Relaxed structures: TiGa2F8

In TiGa2F8, one Ga atom in 6 was replaced by Ge or Pb. All runs used one cell of 33 atoms, in which the atoms and the lattice relaxed.

TiGa2F8 (C2/m), relaxed in r2SCAN:
{"group": "C2/m", "cell": {"a": 8.353, "b": 6.839, "c": 5.114, "beta": 92.46}, "sites": [["F", "4i", 0.1391, 0.5, 0.5643], ["F", "4i", 0.2052, 0, 0.8648], ["F", "8j", 0.0647, 0.1973, 0.2374], ["Ga", "4i", 0.055, 0.5, 0.2207], ["Ti", "2a", 0, 0, 0]]}

TiGa2F8 (C2/m), relaxed in r2SCAN+rVV10:
{"group": "C2/m", "cell": {"a": 8.3, "b": 6.811, "c": 5.059, "beta": 93.55}, "sites": [["F", "4i", 0.1404, 0.5, 0.5713], ["F", "4i", 0.2033, 0, 0.8585], ["F", "8j", 0.0688, 0.1972, 0.2401], ["Ga", "4i", 0.0574, 0.5, 0.2219], ["Ti", "2a", 0, 0, 0]]}

Ge substituting for Ga in TiGa2F8 (C2/m), 1 in 6, spin-polarized, relaxed in r2SCAN:
33
Lattice="0 -6.8067 0 -3.9118 -3.4034 -5.1111 8.6107 0 -5.0691" pbc="T T T"
F 5.224 -8.748 -8.995
Ga 5.207 -6.807 -8.987
F 5.224 -4.865 -8.995
F 3.511 -6.807 -8.001
F 1.509 -3.403 -7.269
F 5.776 -6.807 -7.21
F -0.259 -8.162 -6.325
F -0.259 -5.452 -6.325
F 3.964 -4.743 -6.295
F 3.964 -2.063 -6.295
Ga 4.064 -6.807 -6.198
Ga -0.214 -3.403 -6.235
F 1.998 -6.807 -5.84
F -2.176 -3.403 -5.849
F 6.233 -3.403 -5.737
Ti 0.277 -6.807 -5.127
Ti 8.589 -6.807 -5.085
Ti 4.432 -3.403 -5.06
F -1.524 -6.807 -4.447
F 2.676 -3.403 -4.355
F 6.856 -6.807 -4.343
Ga 0.702 -3.403 -4.017
F 0.744 -8.153 -3.891
Ga 4.861 -6.807 -3.936
F 0.744 -5.46 -3.891
F 4.934 -4.748 -3.845
F 4.934 -2.059 -3.845
F 3.148 -6.807 -2.906
F -1.062 -3.403 -2.8
F 1.214 -3.403 -2.197
F -0.532 -5.364 -1.269
F -0.532 -1.443 -1.269
Ge -0.433 -3.403 -1.112

Ge substituting for Ga in TiGa2F8 (C2/m), 1 in 6, spin-polarized, relaxed in PBEsol:
33
Lattice="0 -6.8127 0 -3.9782 -3.4064 -5.2104 8.6029 0 -5.0496" pbc="T T T"
F 5.117 -8.766 -9.081
F 5.117 -4.859 -9.081
Ga 5.135 -6.813 -9.043
F 3.455 -6.813 -8.044
F 1.45 -3.406 -7.384
F 5.737 -6.813 -7.271
F -0.29 -8.173 -6.391
F -0.29 -5.453 -6.391
F 3.962 -4.751 -6.327
Ga -0.24 -3.406 -6.305
F 3.962 -2.062 -6.327
Ga 4.032 -6.813 -6.227
F 1.972 -6.813 -5.857
F -2.227 -3.406 -5.881
F 6.232 -3.406 -5.707
Ti 0.228 -6.813 -5.187
Ti 8.582 -6.813 -5.072
Ti 4.409 -3.406 -5.082
F -1.608 -6.813 -4.553
F 6.848 -6.813 -4.38
F 2.631 -3.406 -4.422
Ga 0.659 -3.406 -4.068
F 0.669 -8.163 -3.94
Ga 4.803 -6.813 -3.942
F 0.669 -5.463 -3.94
F 4.883 -4.755 -3.857
F 4.883 -2.058 -3.857
F 3.124 -6.813 -2.871
F -1.09 -3.406 -2.812
F 1.206 -3.406 -2.238
F -0.501 -5.401 -1.275
F -0.501 -1.412 -1.275
Ge -0.422 -3.406 -1.125

Ge substituting for Ga in TiGa2F8 (C2/m), 1 in 6, spin-polarized, relaxed in r2SCAN+rVV10:
33
Lattice="0 -6.7797 0 -3.8377 -3.3899 -5.0041 8.6132 0 -5.0897" pbc="T T T"
F 5.322 -8.72 -8.91
Ga 5.283 -6.78 -8.916
F 5.322 -4.839 -8.91
F 3.562 -6.78 -7.972
F 5.818 -6.78 -7.136
F 1.58 -3.39 -7.149
F -0.228 -8.128 -6.256
F -0.228 -5.431 -6.256
F 3.967 -4.726 -6.267
F 3.967 -2.054 -6.267
Ga 4.076 -6.78 -6.164
Ga -0.173 -3.39 -6.157
F 2.03 -6.78 -5.822
F -2.124 -3.39 -5.791
F 6.241 -3.39 -5.768
Ti 0.328 -6.78 -5.063
Ti 8.593 -6.78 -5.102
Ti 4.457 -3.39 -5.038
F -1.45 -6.78 -4.341
F 6.882 -6.78 -4.317
F 2.724 -3.39 -4.283
Ga 0.758 -3.39 -3.962
Ga 4.893 -6.78 -3.926
F 0.817 -8.12 -3.833
F 0.817 -5.439 -3.833
F 4.987 -4.728 -3.83
F 4.987 -2.052 -3.83
F 3.152 -6.78 -2.938
F -1.034 -3.39 -2.794
F 1.234 -3.39 -2.139
F -0.547 -5.341 -1.261
F -0.547 -1.438 -1.261
Ge -0.443 -3.39 -1.097

Pb substituting for Ga in TiGa2F8 (C2/m), 1 in 6, spin-polarized, relaxed in r2SCAN:
33
Lattice="0 -6.8329 0 -3.9501 -3.4164 -5.7446 8.3854 0 -5.4253" pbc="T T T"
F 4.688 -8.46 -10.048
F 4.688 -5.205 -10.048
Ga 5.061 -6.833 -9.269
F 3.397 -6.833 -8.376
F 1.19 -3.416 -8.192
F 5.655 -6.833 -7.562
F -0.606 -8.155 -6.872
F -0.606 -5.511 -6.872
Ga -0.389 -3.416 -6.907
F 4.19 -4.83 -6.758
F 4.19 -2.003 -6.758
F 1.825 -6.833 -6.482
Ga 3.866 -6.833 -6.519
F -2.32 -3.416 -6.19
F 6.194 -3.416 -5.756
Ti 0.106 -6.833 -5.695
F 2.521 -3.416 -5.55
Ti 8.16 -6.833 -5.461
Ti 4.403 -3.416 -5.484
F -1.65 -6.833 -4.712
Ga 0.626 -3.416 -4.742
F 6.503 -6.833 -4.628
F 0.67 -8.204 -4.547
F 0.67 -5.462 -4.547
Ga 4.384 -6.833 -4.139
F 4.46 -4.743 -4.147
F 4.46 -2.09 -4.147
F -0.778 -3.416 -3.416
F 1.738 -3.416 -3.254
F 2.817 -6.833 -2.895
Pb 0.354 -3.416 -1.466
F -0.557 -5.562 -1.353
F -0.557 -1.271 -1.353

Pb substituting for Ga in TiGa2F8 (C2/m), 1 in 6, spin-polarized, relaxed in PBEsol:
33
Lattice="0 -6.8592 0 -4.0314 -3.4296 -5.8132 8.3974 0 -5.3796" pbc="T T T"
F 4.612 -8.492 -10.086
F 4.612 -5.226 -10.086
Ga 5.008 -6.859 -9.303
F 3.361 -6.859 -8.374
F 1.151 -3.43 -8.244
F 5.655 -6.859 -7.606
F -0.585 -8.188 -6.927
F -0.585 -5.53 -6.927
Ga -0.391 -3.43 -6.949
F 4.146 -4.861 -6.754
F 4.146 -1.998 -6.754
Ga 3.881 -6.859 -6.514
F 1.821 -6.859 -6.43
F -2.376 -3.43 -6.187
F 6.153 -3.43 -5.791
Ti 0.071 -6.859 -5.738
F 2.475 -3.43 -5.528
Ti 4.359 -3.43 -5.478
Ti 8.206 -6.859 -5.411
F -1.744 -6.859 -4.852
Ga 0.557 -3.43 -4.739
F 0.567 -8.232 -4.557
F 6.562 -6.859 -4.59
F 0.567 -5.486 -4.557
Ga 4.39 -6.859 -4.124
F 4.447 -4.766 -4.144
F 4.447 -2.093 -4.144
F -0.874 -3.43 -3.43
F 1.648 -3.43 -3.227
F 2.839 -6.859 -2.856
Pb 0.227 -3.43 -1.461
F -0.551 -5.621 -1.348
F -0.551 -1.238 -1.348

Pb substituting for Ga in TiGa2F8 (C2/m), 1 in 6, spin-polarized, relaxed in r2SCAN+rVV10:
33
Lattice="0 -6.7933 0 -3.8565 -3.3967 -5.6519 8.3486 0 -5.449" pbc="T T T"
F 4.734 -8.43 -9.992
F 4.734 -5.157 -9.992
Ga 5.081 -6.793 -9.221
F 3.401 -6.793 -8.369
F 1.259 -3.397 -8.097
F 5.648 -6.793 -7.507
F -0.6 -8.109 -6.788
F -0.6 -5.477 -6.788
F 4.213 -4.792 -6.752
Ga -0.34 -3.397 -6.835
F 4.213 -2.001 -6.752
F 1.821 -6.793 -6.498
Ga 3.849 -6.793 -6.505
F -2.249 -3.397 -6.118
F 6.234 -3.397 -5.718
Ti 0.146 -6.793 -5.626
Ti 8.103 -6.793 -5.504
F 2.558 -3.397 -5.517
Ti 4.439 -3.397 -5.471
Ga 0.689 -3.397 -4.693
F -1.573 -6.793 -4.594
F 6.457 -6.793 -4.649
F 0.754 -8.154 -4.494
F 0.754 -5.433 -4.494
Ga 4.369 -6.793 -4.138
F 4.48 -4.721 -4.13
F 4.48 -2.073 -4.13
F -0.725 -3.397 -3.378
F 1.801 -3.397 -3.211
F 2.789 -6.793 -2.917
F -0.554 -5.519 -1.374
Pb 0.41 -3.397 -1.436
F -0.554 -1.274 -1.374
